Relaxed structures: HfPtAl

Films of HfPtAl with (10-10) faces were cut to different thicknesses. Each has the bulk's composition, and bare surfaces. The in-plane lattice was held at the bulk's, and all atoms relaxed.

HfPtAl (P-62m), relaxed in r2SCAN:
{"group": "P-62m", "cell": {"a": 7.028, "c": 3.666}, "sites": [["Al", "3g", 0, 0.7451, 0.5], ["Hf", "3f", 0, 0.4038, 0], ["Pt", "1a", 0, 0, 0], ["Pt", "2d", "1/3", "2/3", 0.5]]}

HfPtAl (P-62m), relaxed in PBEsol:
{"group": "P-62m", "cell": {"a": 7.045, "c": 3.598}, "sites": [["Al", "3g", 0, 0.7419, 0.5], ["Hf", "3f", 0, 0.4015, 0], ["Pt", "1a", 0, 0, 0], ["Pt", "2d", "1/3", "2/3", 0.5]]}

HfPtAl (P-62m), relaxed in r2SCAN+SOC:
{"group": "P-62m", "cell": {"a": 6.998, "c": 3.684}, "sites": [["Al", "3g", 0, 0.7455, 0.5], ["Hf", "3f", 0, 0.4044, 0], ["Pt", "1a", 0, 0, 0], ["Pt", "2d", "1/3", "2/3", 0.5]]}

The (10-10) surface of HfPtAl (P-62m), 6.1 Å film, relaxed in r2SCAN:
9
Lattice="7.0277 0 0 0 3.6662 0 0 0 17.8938" pbc="T T F"
Hf 2.039 0 6.643
Pt 0.039 1.833 7.097
Al 4.422 1.833 7.203
Pt 3.518 0 8.947
Hf 6.285 0 8.947
Al 1.793 1.833 8.947
Al 4.422 1.833 10.691
Pt 0.039 1.833 10.797
Hf 2.039 0 11.251

The (10-10) surface of HfPtAl (P-62m), 6.1 Å film, relaxed in PBEsol:
9
Lattice="7.0452 0 0 0 3.5981 0 0 0 17.8938" pbc="T T F"
Hf 2.034 0 6.636
Pt 0.037 1.799 7.082
Al 4.447 1.799 7.169
Pt 3.538 0 8.947
Hf 6.302 0 8.947
Al 1.781 1.799 8.947
Al 4.447 1.799 10.724
Pt 0.037 1.799 10.812
Hf 2.034 0 11.257

The (10-10) surface of HfPtAl (P-62m), 6.1 Å film, relaxed in r2SCAN+SOC:
9
Lattice="6.998 0 0 0 3.6838 0 0 0 17.8938" pbc="T T F"
Hf 2.025 0 6.652
Pt 0.043 1.842 7.097
Al 4.406 1.842 7.224
Pt 3.498 0 8.947
Hf 6.265 0 8.947
Al 1.784 1.842 8.947
Al 4.406 1.842 10.669
Pt 0.043 1.842 10.797
Hf 2.025 0 11.242

The (10-10) surface of HfPtAl (P-62m), 12.3 Å film, relaxed in r2SCAN:
18
Lattice="7.0277 0 0 0 3.6662 0 0 0 24.0353" pbc="T T F"
Hf 2.071 0 6.718
Pt 0.068 1.833 7.108
Al 4.452 1.833 7.253
Hf 6.316 0 8.934
Pt 3.515 0 8.993
Al 1.744 1.833 9.06
Al 4.38 1.833 10.537
Pt 6.999 1.833 10.978
Hf 2.08 0 11.474
Hf 5.594 0 12.561
Pt 3.485 1.833 13.058
Al 0.867 1.833 13.498
Pt 0.001 0 15.042
Al 5.258 1.833 14.975
Hf 2.802 0 15.102
Al 0.938 1.833 16.783
Pt 3.582 1.833 16.927
Hf 5.585 0 17.317

The (10-10) surface of HfPtAl (P-62m), 12.3 Å film, relaxed in PBEsol:
18
Lattice="7.0452 0 0 0 3.5981 0 0 0 24.0353" pbc="T T F"
Hf 2.059 0 6.697
Pt 0.058 1.799 7.085
Al 4.47 1.799 7.202
Hf 6.325 0 8.926
Pt 3.526 0 8.979
Al 1.726 1.799 9.044
Al 4.412 1.799 10.548
Pt 7.023 1.799 10.981
Hf 2.104 0 11.459
Hf 5.626 0 12.576
Pt 3.501 1.799 13.054
Al 0.89 1.799 13.487
Al 5.249 1.799 14.991
Pt 0.003 0 15.056
Hf 2.803 0 15.109
Al 0.948 1.799 16.833
Pt 3.58 1.799 16.95
Hf 5.582 0 17.338

The (10-10) surface of HfPtAl (P-62m), 12.3 Å film, relaxed in r2SCAN+SOC:
18
Lattice="6.998 0 0 0 3.6838 0 0 0 24.0353" pbc="T T F"
Hf 2.055 0 6.738
Pt 0.068 1.842 7.123
Al 4.431 1.842 7.281
Pt 3.498 0 9.004
Hf 6.295 0 8.951
Al 1.738 1.842 9.072
Al 4.363 1.842 10.537
Pt 6.972 1.842 10.985
Hf 2.071 0 11.478
Hf 5.57 0 12.557
Pt 3.473 1.842 13.05
Al 0.864 1.842 13.498
Pt 6.997 0 15.031
Al 5.237 1.842 14.963
Hf 2.796 0 15.085
Al 0.932 1.842 16.754
Pt 3.567 1.842 16.913
Hf 5.554 0 17.298

The (10-10) surface of HfPtAl (P-62m), 18.4 Å film, relaxed in r2SCAN:
27
Lattice="7.0277 0 0 0 3.6662 0 0 0 30.1769" pbc="T T F"
Hf 2.074 0 6.733
Pt 0.072 1.833 7.132
Al 4.458 1.833 7.282
Pt 3.521 0 9.012
Hf 6.327 0 8.964
Al 1.75 1.833 9.078
Al 4.403 1.833 10.559
Pt 7.016 1.833 11.021
Hf 2.1 0 11.481
Hf 5.587 0 12.613
Pt 3.491 1.833 13.069
Al 0.866 1.833 13.534
Hf 2.823 0 15.088
Pt 7.014 0 15.088
Al 5.222 1.833 15.088
Al 0.866 1.833 16.643
Pt 3.491 1.833 17.108
Hf 5.587 0 17.564
Hf 2.1 0 18.696
Pt 7.016 1.833 19.156
Al 4.403 1.833 19.617
Al 1.75 1.833 21.099
Pt 3.521 0 21.164
Hf 6.327 0 21.213
Al 4.458 1.833 22.895
Pt 0.072 1.833 23.045
Hf 2.074 0 23.444

The (10-10) surface of HfPtAl (P-62m), 18.4 Å film, relaxed in PBEsol:
27
Lattice="7.0452 0 0 0 3.5981 0 0 0 30.1769" pbc="T T F"
Hf 2.057 0 6.706
Pt 0.058 1.799 7.104
Al 4.474 1.799 7.228
Pt 3.528 0 8.992
Hf 6.331 0 8.951
Al 1.73 1.799 9.057
Al 4.432 1.799 10.566
Pt 7.036 1.799 11.014
Hf 2.121 0 11.465
Hf 5.619 0 12.627
Pt 3.506 1.799 13.06
Al 0.889 1.799 13.513
Hf 2.819 0 15.088
Pt 7.037 0 15.088
Al 5.216 1.799 15.088
Al 0.889 1.799 16.664
Pt 3.506 1.799 17.117
Hf 5.619 0 17.55
Hf 2.121 0 18.712
Pt 7.036 1.799 19.163
Al 4.432 1.799 19.611
Al 1.73 1.799 21.12
Pt 3.528 0 21.184
Hf 6.331 0 21.226
Al 4.474 1.799 22.949
Pt 0.058 1.799 23.073
Hf 2.057 0 23.471

The (10-10) surface of HfPtAl (P-62m), 18.4 Å film, relaxed in r2SCAN+SOC:
27
Lattice="6.998 0 0 0 3.6838 0 0 0 30.1769" pbc="T T F"
Hf 2.057 0 6.766
Pt 0.073 1.842 7.159
Al 4.438 1.842 7.319
Pt 3.504 0 9.034
Hf 6.304 0 8.994
Al 1.744 1.842 9.104
Al 4.384 1.842 10.574
Pt 6.987 1.842 11.039
Hf 2.089 0 11.5
Hf 5.562 0 12.622
Pt 3.479 1.842 13.076
Al 0.863 1.842 13.544
Hf 2.815 0 15.088
Pt 6.984 0 15.088
Al 5.203 1.842 15.088
Al 0.863 1.842 16.633
Pt 3.479 1.842 17.101
Hf 5.562 0 17.555
Hf 2.089 0 18.677
Pt 6.987 1.842 19.138
Al 4.384 1.842 19.603
Pt 3.504 0 21.143
Al 1.744 1.842 21.073
Hf 6.304 0 21.183
Al 4.438 1.842 22.857
Pt 0.073 1.842 23.018
Hf 2.057 0 23.411
